Crystal record: WSbBi (Pmn21)

The starting structure is that of CrSb2 (Pnnm), with half of the Sb replaced by Bi and Cr replaced by W in one ordered arrangement.

Our DFT code relaxed the cell in PBE, with our DFT code's soft PAW datasets, plane waves to 420 eV, Gaussian smearing of 0.1 eV. A copy was also relaxed with the machine-learned potential PET-OMAD-S.

Computing times, on virtual CPUs of a shared Intel Xeon (Granite Rapids) server
Method | k-points | One run
PBE (our DFT code) | 11×5×6 | 2.9 min on 1 CPU
r2SCAN (VASP) | 11×5×6 | not given
PET-OMAD-S | n/a | under 1 s on 1 CPU
One run is the wall time to compute the 6-atom cell from scratch, at fixed geometry with those k-points, plus any analysis of its bands, orbitals and charges, which differs between methods.

A machine-learned potential finds that this structure, once disturbed, distorts and gains at least 71 meV per atom. The density of states is a broadened average over interpolated bands, and can be 20% or more from the value at the Fermi level itself.

The crystal is orthorhombic (Pmn21). Its primitive cell in POSCAR format:
WSbBi
1.0
3.3495 0 0
0 7.1775 0
0 0 6.3884
Sb W Bi
2 2 2
Direct
0.5 0.5941 0.7054
0 0.4059 0.2054
0 0.7389 0.9939
0.5 0.2611 0.4939
0 0.1015 0.8007
0.5 0.8985 0.3007

Method | Formation energy (eV/atom) | Volume per atom (Å³) | Bulk modulus (GPa) | Density of states at E_F (states/eV per atom)
PBE | 0.571 | 25.60 | n/a | 0.53
PET-OMAD-S | 0.517 | 23.83 | 104 | n/a

It has no band gap in PBE.

At 0 K, PET-OMAD-S finds it unstable, with imaginary vibration in a supercell of 48 atoms (down to 77i cm⁻¹). In PBE it is unstable against its elements.